Relaxed structures: MgScAlO4

In MgScAlO4, one Al atom in 4 was replaced by Zn, Cd or Pb. All runs used one cell of 28 atoms, in which the atoms and the lattice relaxed.

Zn substituting for Al in MgScAlO4 (R3m), 1 in 4, spin-polarized, relaxed in PBE:
{"group": "R3m", "cell": {"a": 6.592, "c": 25.028}, "sites": [["Al", "9b", 0.1667, 0.3335, 0.62], ["Mg", "3a", 0, 0, 0.7173], ["Mg", "9b", 0.0047, 0.5024, 0.7164], ["O", "3a", 0, 0, 0.2088], ["O", "3a", 0, 0, 0.3674], ["O", "3a", 0, 0, 0.6206], ["O", "3a", 0, 0, 0.7973], ["O", "9b", 0.0016, 0.5008, 0.7967], ["O", "9b", 0.0027, 0.5013, 0.2114], ["O", "9b", 0.0034, 0.5017, 0.3628], ["O", "9b", 0.0194, 0.5097, 0.6215], ["Sc", "3a", 0, 0, 0.5036], ["Sc", "9b", 0.0022, 0.5011, 0.5042], ["Zn", "3a", 0, 0, 0.2871]]}

Cd substituting for Al in MgScAlO4 (R3m), 1 in 4, spin-polarized, relaxed in PBE:
{"group": "R3m", "cell": {"a": 6.651, "c": 25.222}, "sites": [["Al", "9b", 0.0007, 0.5003, 0.2135], ["Cd", "3a", 0, 0, 0.2127], ["Mg", "3a", 0, 0, 0.7832], ["Mg", "9b", 0.1709, 0.3418, 0.1162], ["O", "3a", 0, 0, 0.1271], ["O", "3a", 0, 0, 0.2957], ["O", "3a", 0, 0, 0.7031], ["O", "3a", 0, 0, 0.8794], ["O", "9b", 0.1676, 0.3352, 0.0365], ["O", "9b", 0.1684, 0.3369, 0.6224], ["O", "9b", 0.1693, 0.3386, 0.4702], ["O", "9b", 0.1854, 0.3708, 0.2111], ["Sc", "3a", 0, 0, 0.9964], ["Sc", "9b", 0.1687, 0.3375, 0.3305]]}

Pb substituting for Al in MgScAlO4 (R3m), 1 in 4, spin-polarized, relaxed in PBE:
{"group": "R3m", "cell": {"a": 6.674, "c": 25.597}, "sites": [["Al", "9b", 0.1669, 0.3339, 0.5474], ["Mg", "3a", 0, 0, 0.7833], ["Mg", "9b", 0.1715, 0.3431, 0.114], ["O", "3a", 0, 0, 0.1239], ["O", "3a", 0, 0, 0.2972], ["O", "3a", 0, 0, 0.7036], ["O", "3a", 0, 0, 0.8789], ["O", "9b", 0.1682, 0.3364, 0.0361], ["O", "9b", 0.1687, 0.3375, 0.471], ["O", "9b", 0.1696, 0.3392, 0.6224], ["O", "9b", 0.1894, 0.3788, 0.2122], ["Pb", "3a", 0, 0, 0.2119], ["Sc", "3a", 0, 0, 0.9972], ["Sc", "9b", 0.1681, 0.3363, 0.3312]]}
